Relaxed structures: TeO2

In TeO2, one O atom in 32 (site 2 of 3) was replaced by N or S. All runs used one cell of 48 atoms, in which the atoms and the lattice relaxed.

N substituting for O (site 2 of 3) in TeO2 (Ima2), 1 in 32, spin-polarized, relaxed in PBEsol:
48
Lattice="-6.9078 0.0233 -4.2823 -6.9078 -0.0233 4.2823 0 13.1615 -4.3526" pbc="T T T"
O -6.523 11.104 -7.261
O -7.299 4.608 -5.237
Te -8.627 8.466 -5.21
O -6.523 8.495 -5.225
O -8.581 10.506 -4.823
O -8.888 12.977 -4.482
O -1.473 12.977 -4.482
Te -5.181 11.4 -4.412
Te -12.089 11.5 -4.257
Te -8.63 11.269 -3.051
O -6.519 11.343 -3.059
O -3.843 11.343 -3.059
Te -1.731 11.269 -3.051
O -10.747 11.08 -2.979
Te -5.181 2.073 -2.864
O -7.271 2.031 -2.826
O -5.181 4.069 -2.734
O -8.57 9.253 -2.687
O -1.791 9.253 -2.687
O -12.089 6.366 -2.43
O -8.665 6.772 -2.361
O -1.697 6.772 -2.361
O -5.181 6.487 -2.328
Te -12.089 8.226 -2.284
Te -8.599 4.907 -2.233
Te -1.763 4.907 -2.233
Te -5.181 8.332 -2.198
Te -12.089 4.616 -0.99
O -9.97 4.585 -0.954
O -7.304 4.731 -0.854
Te -5.181 4.719 -0.874
O -3.058 4.731 -0.854
Te -8.642 8.443 -0.928
O -10.746 8.471 -0.943
O -6.523 8.567 -0.864
O -3.839 8.567 -0.864
N -5.181 2.66 -0.733
O -12.089 2.641 -0.487
O -8.688 10.482 -0.541
O -5.181 0.09 -0.392
Te -8.781 1.671 -0.015
Te -1.58 1.671 -0.015
O -12.089 0.198 0.203
Te -5.181 1.769 1.023
O -7.327 1.811 1.192
O -3.034 1.811 1.192
O -9.998 2.008 1.456
O -5.181 3.802 1.524

S substituting for O (site 2 of 3) in TeO2 (Ima2), 1 in 32, relaxed in PBEsol:
48
Lattice="-6.884 0.066 -4.5363 -6.884 -0.066 4.5363 0 13.2795 -4.7337" pbc="T T T"
O -6.501 11.511 -7.978
Te -8.619 8.591 -5.714
O -7.261 4.913 -5.575
O -6.489 8.632 -5.608
O -8.643 10.592 -5.179
Te -12.047 11.594 -4.781
O -8.371 13.074 -4.712
O -1.955 13.074 -4.712
Te -5.163 11.453 -4.598
O -5.163 13.268 -4.325
Te -5.163 1.97 -3.459
O -7.265 2.038 -3.4
Te -8.599 11.32 -3.402
Te -1.727 11.32 -3.402
O -10.709 11.445 -3.442
O -6.51 10.968 -3.338
O -3.816 10.968 -3.338
O -5.163 3.988 -2.932
O -8.752 9.322 -2.919
O -1.574 9.322 -2.919
O -9.887 2.004 -2.826
O -5.163 6.467 -2.626
O -8.611 6.852 -2.592
O -1.715 6.852 -2.592
O -12.047 6.453 -2.511
Te -5.163 8.343 -2.547
Te -8.645 4.99 -2.41
Te -1.681 4.99 -2.41
Te -12.047 8.328 -2.395
Te -5.163 4.827 -1.187
Te -8.591 8.525 -1.177
O -6.501 8.601 -1.218
O -3.825 8.601 -1.218
O -7.271 4.775 -1.125
O -3.055 4.775 -1.125
Te -12.047 4.882 -1.059
O -10.721 8.566 -1.072
O -9.949 4.847 -1.039
S -5.163 2.37 -0.627
O -12.047 2.805 -0.619
O -8.567 10.526 -0.643
O -12.047 0.177 -0.321
Te -8.36 1.661 0.127
Te -1.966 1.661 0.127
O -9.945 1.972 1.136
O -7.323 1.938 1.711
Te -5.163 1.867 1.735
O -5.163 3.91 1.761
